Relaxed structures: Ge3N4

Biaxial strain was applied to Ge3N4 in the (001) plane. Positive strain is tensile. The atoms and the rest of the lattice relaxed, so that the only stress is the imposed one.

Ge3N4 (Fd-3m), -1.5% biaxial strain in the (001) plane, relaxed in PBEsol:
{"group": "I4_1/amd", "origin": 2, "cell": {"a": 5.733, "c": 8.338}, "sites": [["Ge", "4a", 0, 0.25, 0.875], ["Ge", "8d", 0, 0, 0.5], ["N", "16h", 0, 0.0143, 0.2595]]}

Ge3N4 (Fd-3m), -0.75% biaxial strain in the (001) plane, relaxed in PBEsol:
{"group": "I4_1/amd", "origin": 2, "cell": {"a": 5.777, "c": 8.285}, "sites": [["Ge", "4a", 0, 0.25, 0.875], ["Ge", "8d", 0, 0, 0.5], ["N", "16h", 0, 0.0153, 0.2588]]}

Ge3N4 (Fd-3m), +0.75% biaxial strain in the (001) plane, relaxed in PBEsol:
{"group": "I4_1/amd", "origin": 2, "cell": {"a": 5.864, "c": 8.179}, "sites": [["Ge", "4a", 0, 0.25, 0.875], ["Ge", "8d", 0, 0, 0.5], ["N", "16h", 0, 0.0171, 0.2574]]}

Ge3N4 (Fd-3m), +1.5% biaxial strain in the (001) plane, relaxed in PBEsol:
{"group": "I4_1/amd", "origin": 2, "cell": {"a": 5.908, "c": 8.127}, "sites": [["Ge", "4a", 0, 0.25, 0.875], ["Ge", "8d", 0, 0, 0.5], ["N", "16h", 0, 0.0179, 0.2567]]}

Ge3N4 (Fd-3m), +1.5% biaxial strain in the (001) plane, other dimensions held, relaxed in PBEsol:
{"group": "I4_1/amd", "origin": 2, "cell": {"a": 5.908, "c": 8.231}, "sites": [["Ge", "4a", 0, 0.25, 0.875], ["Ge", "8d", 0, 0, 0.5], ["N", "16h", 0, 0.0175, 0.2576]]}
